Relaxed structures: HfZrO4

Biaxial strain was applied to HfZrO4 in the (100) plane. Positive strain is tensile. Indices refer to the conventional cell of the ordered crystal (Pban). On the tetragonal axes of the simpler crystal in which Zr and Hf aren't told apart, (100) is of the type {110}. The atoms and the rest of the lattice relaxed, so that the only stress is the imposed one.

HfZrO4 (Pban), relaxed in PBE (Quantum ESPRESSO):
{"group": "Pban", "origin": 2, "cell": {"a": 5.108, "b": 5.261, "c": 5.108}, "sites": [["Hf", "2c", 0.25, 0.75, 0.5], ["O", "8m", 0.0007, 0.0555, 0.7485], ["Zr", "2a", 0.25, 0.25, 0]]}

HfZrO4 (Pban), -1% biaxial strain in the (100) plane, relaxed in PBE (Quantum ESPRESSO):
{"group": "Pban", "origin": 2, "cell": {"a": 5.128, "b": 5.209, "c": 5.057}, "sites": [["Hf", "2c", 0.25, 0.75, 0.5], ["O", "8m", 0.0003, 0.0516, 0.7487], ["Zr", "2a", 0.25, 0.25, 0]]}

HfZrO4 (Pban), +1% biaxial strain in the (100) plane, relaxed in PBE (Quantum ESPRESSO):
{"group": "Pban", "origin": 2, "cell": {"a": 5.088, "b": 5.314, "c": 5.159}, "sites": [["Hf", "2c", 0.25, 0.75, 0.5], ["O", "8m", 0.0006, 0.0594, 0.7485], ["Zr", "2a", 0.25, 0.25, 0]]}

HfZrO4 (Pban), +2% biaxial strain in the (100) plane, relaxed in PBE (Quantum ESPRESSO):
{"group": "Pban", "origin": 2, "cell": {"a": 5.067, "b": 5.366, "c": 5.21}, "sites": [["Hf", "2c", 0.25, 0.75, 0.5], ["O", "8m", 0.0007, 0.0635, 0.7485], ["Zr", "2a", 0.25, 0.25, 0]]}

HfZrO4 (Pban), +2% biaxial strain in the (100) plane, other dimensions held, relaxed in PBE (Quantum ESPRESSO):
{"group": "Pban", "origin": 2, "cell": {"a": 5.108, "b": 5.366, "c": 5.21}, "sites": [["Hf", "2c", 0.25, 0.75, 0.5], ["O", "8m", 0.0005, 0.0645, 0.7485], ["Zr", "2a", 0.25, 0.25, 0]]}
